Relaxed structures: GaAl2N3

Hydrostatic pressure was applied to GaAl2N3. The atoms and the lattice relaxed at each pressure.

GaAl2N3 (P4/nmm), at 5 GPa, relaxed in r2SCAN (VASP):
{"group": "P4/nmm", "origin": 2, "cell": {"a": 2.881, "c": 12.256}, "sites": [["Al", "2c", 0.25, 0.25, 0.4193], ["Al", "2c", 0.25, 0.25, 0.7435], ["Ga", "2c", 0.25, 0.25, 0.087], ["N", "2c", 0.25, 0.25, 0.2573], ["N", "2c", 0.25, 0.25, 0.581], ["N", "2c", 0.25, 0.25, 0.911]]}

GaAl2N3 (P4/nmm), at 5 GPa, relaxed in PBEsol (VASP):
{"group": "P4/nmm", "origin": 2, "cell": {"a": 2.884, "c": 12.273}, "sites": [["Al", "2c", 0.25, 0.25, 0.4191], ["Al", "2c", 0.25, 0.25, 0.7441], ["Ga", "2c", 0.25, 0.25, 0.0868], ["N", "2c", 0.25, 0.25, 0.2568], ["N", "2c", 0.25, 0.25, 0.5812], ["N", "2c", 0.25, 0.25, 0.9114]]}

GaAl2N3 (P4/nmm), at 10 GPa, relaxed in r2SCAN (VASP):
{"group": "P4/nmm", "origin": 2, "cell": {"a": 2.865, "c": 12.184}, "sites": [["Al", "2c", 0.25, 0.25, 0.4192], ["Al", "2c", 0.25, 0.25, 0.7438], ["Ga", "2c", 0.25, 0.25, 0.0869], ["N", "2c", 0.25, 0.25, 0.2572], ["N", "2c", 0.25, 0.25, 0.5811], ["N", "2c", 0.25, 0.25, 0.9112]]}

GaAl2N3 (P4/nmm), at 10 GPa, relaxed in PBEsol (VASP):
{"group": "P4/nmm", "origin": 2, "cell": {"a": 2.868, "c": 12.197}, "sites": [["Al", "2c", 0.25, 0.25, 0.4191], ["Al", "2c", 0.25, 0.25, 0.7443], ["Ga", "2c", 0.25, 0.25, 0.0866], ["N", "2c", 0.25, 0.25, 0.2566], ["N", "2c", 0.25, 0.25, 0.5813], ["N", "2c", 0.25, 0.25, 0.9115]]}

GaAl2N3 (P4/nmm), at 20 GPa, relaxed in r2SCAN (VASP):
{"group": "P4/nmm", "origin": 2, "cell": {"a": 2.837, "c": 12.056}, "sites": [["Al", "2c", 0.25, 0.25, 0.4191], ["Al", "2c", 0.25, 0.25, 0.7441], ["Ga", "2c", 0.25, 0.25, 0.0866], ["N", "2c", 0.25, 0.25, 0.2569], ["N", "2c", 0.25, 0.25, 0.5812], ["N", "2c", 0.25, 0.25, 0.9114]]}

GaAl2N3 (P4/nmm), at 20 GPa, relaxed in PBEsol (VASP):
{"group": "P4/nmm", "origin": 2, "cell": {"a": 2.838, "c": 12.064}, "sites": [["Al", "2c", 0.25, 0.25, 0.419], ["Al", "2c", 0.25, 0.25, 0.7446], ["Ga", "2c", 0.25, 0.25, 0.0864], ["N", "2c", 0.25, 0.25, 0.2564], ["N", "2c", 0.25, 0.25, 0.5814], ["N", "2c", 0.25, 0.25, 0.9117]]}
